Relaxed structures: Zn2GaAl3O8

One point defect at a time was put into Zn2GaAl3O8: Zn-on-Al antisite; Zn vacancy. The perfect cell has 28 atoms. Its lattice was held, and the atoms relaxed.

Zn2GaAl3O8 (R-3m), relaxed in revPBE+D3(BJ) (SIESTA):
{"group": "R-3m", "cell": {"a": 5.765, "c": 14.332}, "sites": [["Al", "9e", 0, 0.5, 0], ["Ga", "3b", 0, 0, 0.5], ["O", "6c", 0, 0, 0.2639], ["O", "18h", 0.0313, 0.5156, 0.2583], ["Zn", "6c", 0, 0, 0.1263]]}

A neutral Zn-on-Al antisite in Zn2GaAl3O8 (R-3m), 28-atom cell, spin-polarized, relaxed in PBE (Quantum ESPRESSO):
{"group": "C2/m", "cell": {"a": 10.066, "b": 5.811, "c": 10.17, "beta": 109.26}, "sites": [["Al", "2b", 0, 0.5, 0], ["Al", "4e", 0.25, 0.25, 0], ["Al", "4f", 0.25, 0.25, 0.5], ["Ga", "4i", 0.2469, 0.5, 0.2489], ["O", "4i", 0.1325, 0.5, 0.8966], ["O", "4i", 0.1404, 0, 0.3928], ["O", "4i", 0.1427, 0.5, 0.3868], ["O", "4i", 0.1457, 0, 0.8868], ["O", "8j", 0.1278, 0.2743, 0.1116], ["O", "8j", 0.1393, 0.2342, 0.6199], ["Zn", "2c", 0, 0, 0.5], ["Zn", "4i", 0.0619, 0, 0.187], ["Zn", "4i", 0.0634, 0.5, 0.6903]]}

A neutral Zn-on-Al antisite in Zn2GaAl3O8 (R-3m), 28-atom cell, spin-polarized, relaxed in revPBE+D3(BJ) (SIESTA):
{"group": "C2/m", "cell": {"a": 9.986, "b": 5.765, "c": 10.118, "beta": 109.21}, "sites": [["Al", "2b", 0, 0.5, 0], ["Al", "4e", 0.25, 0.25, 0], ["Al", "4f", 0.25, 0.25, 0.5], ["Ga", "4i", 0.2466, 0.5, 0.2487], ["O", "4i", 0.1324, 0.5, 0.8965], ["O", "4i", 0.1407, 0, 0.3924], ["O", "4i", 0.1424, 0.5, 0.3876], ["O", "4i", 0.1454, 0, 0.8872], ["O", "8j", 0.1273, 0.2733, 0.111], ["O", "8j", 0.1393, 0.2352, 0.6198], ["Zn", "2c", 0, 0, 0.5], ["Zn", "4i", 0.062, 0, 0.1873], ["Zn", "4i", 0.0633, 0.5, 0.691]]}

A neutral Zn vacancy in Zn2GaAl3O8 (R-3m), 28-atom cell, spin-polarized, relaxed in PBE (Quantum ESPRESSO):
27
Lattice="-5.8115 0 0 -2.9057 -5.0329 0 0 3.3553 9.6003" pbc="T T T"
O -5.811 -3.355 0.975
O -2.906 -3.107 1.065
O -4.143 -0.963 1.065
O -1.668 -0.963 1.065
Ga -2.906 -1.678 2.462
Zn -5.811 -3.355 2.955
O -7.4 -2.438 3.731
O -4.223 -2.438 3.731
O -2.906 -0.156 3.731
O -5.811 0 3.912
Al -2.906 -3.355 4.796
Al -4.359 -0.839 4.796
Al -1.453 -0.839 4.796
O -2.906 -1.678 5.803
O -5.811 -1.519 5.904
O -4.496 0.759 5.904
O -1.315 0.759 5.904
Zn -2.906 1.678 6.597
Ga -5.811 0 7.19
Zn -2.906 -1.678 7.786
O -7.126 -0.759 8.511
O -4.497 -0.759 8.511
O -5.811 1.517 8.511
O -2.906 1.678 8.555
Al -5.811 -1.666 9.58
Al -7.254 0.833 9.58
Al -4.369 0.833 9.58

A neutral Zn vacancy in Zn2GaAl3O8 (R-3m), 28-atom cell, spin-polarized, relaxed in revPBE+D3(BJ) (SIESTA):
27
Lattice="-5.7653 0 0 -2.8826 -4.9929 0 0 3.3286 9.5545" pbc="T T T"
O -5.765 -3.329 0.972
O -2.883 -3.119 1.069
O -4.143 -0.937 1.069
O -1.623 -0.937 1.069
Ga -2.883 -1.664 2.447
Zn -5.765 -3.329 2.937
O -7.334 -2.423 3.721
O -4.197 -2.423 3.721
O -2.883 -0.147 3.721
O -5.765 0 3.855
Al -2.883 -3.329 4.77
Al -4.324 -0.832 4.77
Al -1.441 -0.832 4.77
O -2.883 -1.664 5.776
O -5.765 -1.51 5.865
O -4.457 0.755 5.865
O -1.308 0.755 5.865
Zn -2.883 1.664 6.57
Ga -5.765 0 7.158
Zn -2.883 -1.664 7.739
O -7.073 -0.755 8.471
O -4.457 -0.755 8.471
O -5.765 1.511 8.471
O -2.883 1.664 8.524
Al -5.765 -1.654 9.541
Al -7.198 0.827 9.541
Al -4.333 0.827 9.541
